Relaxed structures: Nb4SnC2S

One point defect at a time was put into Nb4SnC2S: C-on-S antisite; Sn vacancy. The perfect cell has 32 atoms. Its lattice was held, and the atoms relaxed.

Nb4SnC2S (P-6m2), relaxed in r2SCAN+rVV10:
{"group": "P-6m2", "cell": {"a": 3.288, "c": 12.616}, "sites": [["C", "2i", "2/3", "1/3", 0.2693], ["Nb", "2g", 0, 0, 0.3595], ["Nb", "2h", "1/3", "2/3", 0.1832], ["S", "1d", "1/3", "2/3", 0.5], ["Sn", "1a", 0, 0, 0]]}

A neutral C-on-S antisite in Nb4SnC2S (P-6m2), 32-atom cell, relaxed in r2SCAN:
{"group": "P-6m2", "cell": {"a": 6.598, "c": 12.639}, "sites": [["C", "1b", 0, 0, 0.5], ["C", "2i", "2/3", "1/3", 0.279], ["C", "6n", 0.1661, 0.3321, 0.2725], ["Nb", "2g", 0, 0, 0.1871], ["Nb", "2h", "1/3", "2/3", 0.3614], ["Nb", "6n", 0.3121, 0.156, 0.3701], ["Nb", "6n", 0.5024, 0.0048, 0.1902], ["S", "3k", 0.0032, 0.5016, 0.5], ["Sn", "1c", "1/3", "2/3", 0], ["Sn", "3j", 0.3362, 0.1681, 0]]}

A neutral C-on-S antisite in Nb4SnC2S (P-6m2), 32-atom cell, relaxed in PBEsol:
{"group": "P-6m2", "cell": {"a": 6.506, "c": 12.636}, "sites": [["C", "1b", 0, 0, 0.5], ["C", "2i", "2/3", "1/3", 0.2793], ["C", "6n", 0.1659, 0.3318, 0.2728], ["Nb", "2g", 0, 0, 0.1868], ["Nb", "2h", "1/3", "2/3", 0.3631], ["Nb", "6n", 0.3148, 0.1574, 0.3709], ["Nb", "6n", 0.5024, 0.0048, 0.1896], ["S", "3k", 0.0031, 0.5016, 0.5], ["Sn", "1c", "1/3", "2/3", 0], ["Sn", "3j", 0.3357, 0.1679, 0]]}

A neutral C-on-S antisite in Nb4SnC2S (P-6m2), 32-atom cell, relaxed in r2SCAN+rVV10:
{"group": "P-6m2", "cell": {"a": 6.576, "c": 12.616}, "sites": [["C", "1b", 0, 0, 0.5], ["C", "2i", "2/3", "1/3", 0.2788], ["C", "6n", 0.166, 0.3321, 0.2723], ["Nb", "2g", 0, 0, 0.1863], ["Nb", "2h", "1/3", "2/3", 0.3616], ["Nb", "6n", 0.3125, 0.1563, 0.3701], ["Nb", "6n", 0.5023, 0.0046, 0.1894], ["S", "3k", 0.0031, 0.5016, 0.5], ["Sn", "1c", "1/3", "2/3", 0], ["Sn", "3j", 0.3362, 0.1681, 0]]}

A neutral Sn vacancy in Nb4SnC2S (P-6m2), 32-atom cell, relaxed in r2SCAN:
{"group": "P-6m2", "cell": {"a": 6.598, "c": 12.639}, "sites": [["C", "2h", "1/3", "2/3", 0.2638], ["C", "6n", 0.3342, 0.1671, 0.2695], ["Nb", "2g", 0, 0, 0.3586], ["Nb", "2i", "2/3", "1/3", 0.1836], ["Nb", "6n", 0.0051, 0.5026, 0.3606], ["Nb", "6n", 0.167, 0.3339, 0.1838], ["S", "1f", "2/3", "1/3", 0.5], ["S", "3k", 0.1667, 0.3334, 0.5], ["Sn", "3j", 0.0019, 0.5009, 0]]}

A neutral Sn vacancy in Nb4SnC2S (P-6m2), 32-atom cell, relaxed in PBEsol:
{"group": "P-6m2", "cell": {"a": 6.506, "c": 12.636}, "sites": [["C", "2h", "1/3", "2/3", 0.2649], ["C", "6n", 0.3334, 0.1667, 0.2691], ["Nb", "2g", 0, 0, 0.3603], ["Nb", "2i", "2/3", "1/3", 0.1831], ["Nb", "6n", 0.0035, 0.5017, 0.3621], ["Nb", "6n", 0.1673, 0.3346, 0.183], ["S", "1f", "2/3", "1/3", 0.5], ["S", "3k", 0.1666, 0.3331, 0.5], ["Sn", "3j", 0.0017, 0.5009, 0]]}

A neutral Sn vacancy in Nb4SnC2S (P-6m2), 32-atom cell, relaxed in r2SCAN+rVV10:
{"group": "P-6m2", "cell": {"a": 6.576, "c": 12.616}, "sites": [["C", "2g", 0, 0, 0.2631], ["C", "6n", 0.0009, 0.5004, 0.2692], ["Nb", "2h", "1/3", "2/3", 0.183], ["Nb", "2i", "2/3", "1/3", 0.359], ["Nb", "6n", 0.1639, 0.3278, 0.3607], ["Nb", "6n", 0.3333, 0.1667, 0.1828], ["S", "1d", "1/3", "2/3", 0.5], ["S", "3k", 0.3332, 0.1666, 0.5], ["Sn", "3j", 0.166, 0.3319, 0]]}
